Relaxed structures: Ta2NbCN2

In Ta2NbCN2, every Ta atom was replaced by V, Zr, Ru or W. Each began in the structure of Ta2NbCN2, and the atoms and the lattice relaxed within its symmetry.

Ru2NbCN2 (Pm), held on the lattice of Ta2NbCN2, relaxed in PBEsol (Quantum ESPRESSO):
{"group": "Pm", "cell": {"a": 5.172, "b": 2.908, "c": 5.253, "beta": 119.43}, "sites": [["C", "1a", 0.6201, 0, 0.9982], ["N", "1a", 0.3549, 0, 0.3523], ["N", "1a", 0.9767, 0, 0.6172], ["Nb", "1b", 0.662, 0.5, 0.3393], ["Ru", "1a", 0.9889, 0, 0.9878], ["Ru", "1b", 0.3975, 0.5, 0.7052]]}
